Relaxed structures: YScGaN3

In YScGaN3, one N atom in 12 (next to 3 Ga and 3 Sc) was replaced by C, O or Ge. All runs used one cell of 24 atoms, in which the atoms and the lattice relaxed.

C substituting for N (next to 3 Ga and 3 Sc) in YScGaN3 (P3m1), 1 in 12, spin-polarized, relaxed in PBE (VASP):
{"group": "P3m1", "cell": {"a": 6.582, "c": 7.744}, "sites": [["C", "1a", 0, 0, 0.4767], ["Ga", "1c", "2/3", "1/3", 0.3343], ["Ga", "3d", 0.1688, 0.3375, 0.3453], ["N", "1b", "1/3", "2/3", 0.1932], ["N", "1c", "2/3", "1/3", 0.82], ["N", "3d", 0.1663, 0.3326, 0.8205], ["N", "3d", 0.339, 0.1695, 0.1844], ["N", "3d", 0.5001, 0.0001, 0.4954], ["Sc", "1b", "1/3", "2/3", 0.6541], ["Sc", "3d", 0.3391, 0.1695, 0.6517], ["Y", "1a", 0, 0, 0.0088], ["Y", "3d", 0.001, 0.5005, 0.007]]}

O substituting for N (next to 3 Ga and 3 Sc) in YScGaN3 (P3m1), 1 in 12, relaxed in PBE (VASP):
{"group": "P3m1", "cell": {"a": 6.505, "c": 7.841}, "sites": [["Ga", "1c", "2/3", "1/3", 0.3398], ["Ga", "3d", 0.1745, 0.3489, 0.3301], ["N", "1b", "1/3", "2/3", 0.1861], ["N", "1c", "2/3", "1/3", 0.8175], ["N", "3d", 0.0028, 0.5014, 0.4903], ["N", "3d", 0.1665, 0.3331, 0.8201], ["N", "3d", 0.3298, 0.1649, 0.1967], ["O", "1a", 0, 0, 0.5107], ["Sc", "1b", "1/3", "2/3", 0.6551], ["Sc", "3d", 0.335, 0.1675, 0.6557], ["Y", "1a", 0, 0, 0.0061], ["Y", "3d", 0.5006, 0.0013, 0.002]]}

Ge substituting for N (next to 3 Ga and 3 Sc) in YScGaN3 (P3m1), 1 in 12, spin-polarized, relaxed in PBE (VASP):
{"group": "P3m1", "cell": {"a": 6.779, "c": 7.925}, "sites": [["Ga", "1c", "2/3", "1/3", 0.293], ["Ga", "3d", 0.1952, 0.3903, 0.3649], ["Ge", "1a", 0, 0, 0.4258], ["N", "1b", "1/3", "2/3", 0.2018], ["N", "1c", "2/3", "1/3", 0.8091], ["N", "3d", 0.0149, 0.5074, 0.5081], ["N", "3d", 0.165, 0.33, 0.8234], ["N", "3d", 0.3618, 0.1809, 0.1623], ["Sc", "1b", "1/3", "2/3", 0.6744], ["Sc", "3d", 0.3516, 0.1758, 0.6621], ["Y", "1a", 0, 0, 0.0218], ["Y", "3d", 0.0028, 0.5014, 0.004]]}
